Relaxed structures: CdSn4Se5

In CdSn4Se5, every Cd atom was replaced by Zn or Hg. Each began in the structure of CdSn4Se5, and the atoms and the lattice relaxed within its symmetry.

CdSn4Se5 (I4/m), relaxed in LDA (CP2K):
{"group": "I4/m", "cell": {"a": 9.228, "c": 5.874}, "sites": [["Cd", "2a", 0, 0, 0], ["Se", "2b", 0, 0, 0.5], ["Se", "8h", 0.097, 0.2905, 0], ["Sn", "8h", 0.1019, 0.2975, 0.5]]}

ZnSn4Se5 (I4), unstable to distortion according to a learned potential, relaxed in LDA (CP2K):
{"group": "I4", "cell": {"a": 9.106, "c": 5.931}, "sites": [["Se", "2a", 0, 0, 0.555], ["Se", "8c", 0.0959, 0.2725, 0.0415], ["Sn", "8c", 0.0998, 0.2982, 0.5179], ["Zn", "2a", 0, 0, 0.9732]]}

HgSn4Se5 (I4/m), relaxed in LDA (CP2K):
{"group": "I4/m", "cell": {"a": 9.279, "c": 5.792}, "sites": [["Hg", "2a", 0, 0, 0], ["Se", "2b", 0, 0, 0.5], ["Se", "8h", 0.0983, 0.3047, 0], ["Sn", "8h", 0.0973, 0.3006, 0.5]]}

ZnSn4Se5 (I4), held on the lattice of CdSn4Se5, relaxed in PBEsol (our DFT code):
{"group": "I4", "cell": {"a": 9.307, "c": 5.916}, "sites": [["Se", "2a", 0, 0, 0.5501], ["Se", "8c", 0.0961, 0.2704, 0.0385], ["Sn", "8c", 0.1033, 0.2971, 0.5226], ["Zn", "2a", 0, 0, 0.9713]]}

ZnSn4Se5 (I4), held on the lattice of CdSn4Se5, relaxed in LDA (CP2K):
{"group": "I4", "cell": {"a": 9.235, "c": 5.862}, "sites": [["Se", "2a", 0, 0, 0.5517], ["Se", "8c", 0.0958, 0.2715, 0.0396], ["Sn", "8c", 0.1025, 0.297, 0.5202], ["Zn", "2a", 0, 0, 0.9751]]}
